Tetragonal Ta8VMo3 from first principles

Ta8VMo3 was built from Ta2Mo (P4/mmm) by replacing 25% of the Mo by V in an ordered pattern.

Method
r2SCAN: meta-GGA DFT, gave the structure
HISS: hybrid DFT, relaxed for itself
PBEsol: plane-wave DFT, relaxed for itself
MACE-MPA-0: machine-learned potential, relaxed for itself

Computing times, on virtual CPUs of a shared AMD EPYC server
Method | k-points | One run
r2SCAN | 7×7×7 | 2 min on 1 CPU
PBEsol | 7×7×7 | 75 s on 1 CPU
HISS | 7×7×7 | 71 s on 16 CPUs
MACE-MPA-0 | n/a | under 1 s on 1 CPU
One run is the wall time to compute the 12-atom cell from scratch, at fixed geometry with those k-points, plus any analysis of its bands, orbitals and charges, which differs between methods.

r2SCAN: This metal's shear constants change too much with the k-mesh or smearing to give. HISS tends to make a metal's bands too wide and its moments too large, so a GGA is often nearer to measurement. HISS is a doubly range-separated hybrid on PBE, with exact exchange only at middle range. The density of states is a broadened average over interpolated bands, and can be 20% or more from the value at the Fermi level itself.

Structure
The crystal is tetragonal, I4mm (No. 107), with a = 4.565 Å, c = 19.539 Å. Its sites are V 2a (0, 0, 0.0835); Mo 2a (0, 0, 0.5826), 2a (0, 0, 0.4174), 2a (0, 0, 0.9188); Ta 4b (0, 1/2, 0.0003), 2a (0, 0, 0.2483), 2a (0, 0, 0.7503), 4b (0, 1/2, 0.1608), 4b (0, 1/2, 0.3385).

Properties
Property | r2SCAN | HISS | PBEsol | MACE-MPA-0
Formation energy (eV/atom) | −0.096 | n/a | −0.091 | −0.095
Volume per atom (Å³) | 16.97 | 16.93 | 16.63 | 17.22
Bulk modulus (GPa) | 217 | n/a | 223 | 232
Density of states within 0.4 eV of E_F (states/eV per atom) | 1.05 | 0.80 | 1.07 | n/a
Shear modulus (GPa) | n/a | n/a | 68 | 57
Debye temperature from elasticity (K) | n/a | n/a | 280 | 259

It has no band gap in r2SCAN. It has none in HISS either.

Stability
At 0 K, PBEsol finds no imaginary vibration at the zone centre.